Tetragonal AlCoNi2C from first principles

AlCoNi2C was modelled from MgFeNi2C (P4/mmm) by replacing Mg by Al, then replacing Fe by Co.

We optimised the atoms and lattice with plane-wave r2SCAN, keeping the symmetry. For comparison we relaxed it with the hybrid HSE06, PBEsol and the machine-learned potential PET-OMat-S.

Computing times, on virtual CPUs of a shared AMD EPYC server
Method | k-points | One run
r2SCAN | 10×10×10 | 78 s on 1 CPU
PBEsol | 10×10×10 | 52 s on 1 CPU
r2SCAN (second run) | 10×10×10 | 46 s on 1 CPU
HSE06 | 8×8×8 | 65 s on 6 CPUs
PET-OMat-S | n/a | under 1 s on 1 CPU
PBEsol+DMFT (w2dynamics) | 16×16×16 | not given
One run is the wall time to compute the 5-atom cell from scratch, at fixed geometry with those k-points, plus any analysis of its bands, orbitals and charges, which differs between methods. DMFT's k-points and times are for primitive cells, which can have fewer atoms, and one run covers its bands and all the iterations of its loop.

r2SCAN tends to overstate a metal's moments. The formation energy's elemental references include diamond-cubic C. HSE06 tends to make a metal's bands too wide and its moments too large, so a GGA is often nearer to measurement. The density of states is a broadened average over interpolated bands, and can be 20% or more from the value at the Fermi level itself. The spins were started parallel, and another order may lie lower.

{"space_group": "P4/mmm (No. 123)", "abc_angstrom": [3.745, 3.745, 3.708], "angles": [90, 90, 90], "sites": [["C", "1d", 0.5, 0.5, 0.5], ["Al", "1a", 0, 0, 0], ["Co", "1c", 0.5, 0.5, 0], ["Ni", "2e", 0, 0.5, 0.5]]}

Property | r2SCAN | HSE06 | PBEsol | PET-OMat-S
Formation energy (eV/atom) | −0.178 | −0.199 | −0.243 | −0.208
Spin moment per atom (μB) | 0.26 | 0.36 | 0.12 | n/a
Volume per atom (Å³) | 10.40 | 10.44 | 10.25 | 10.59
Bulk modulus (GPa) | n/a | n/a | 231 | 211
Density of states at E_F (states/eV per atom) | 0.42 | 0.15 | 0.64 | n/a
Shear modulus (GPa) | n/a | n/a | 87 | 72
Debye temperature from elasticity (K) | n/a | n/a | 542 | 497

It has no band gap in r2SCAN, and the states at the Fermi level are mainly Co d and Ni d. It has none in HSE06 either. Dynamical mean-field theory (PBEsol+DMFT in w2dynamics; U = 7.3 eV and J = 0.88 eV on Co d; U = 8.5 eV and J = 0.93 eV on Ni d) describes the paramagnet at 600 K. Such results depend on U and J. The paramagnet is a Fermi liquid. It has a mass enhancement of 1.5 and no large unscreened d moment.

At 0 K, PET-OMat-S finds it unstable, with imaginary vibration in a supercell of 40 atoms (down to 81i cm⁻¹).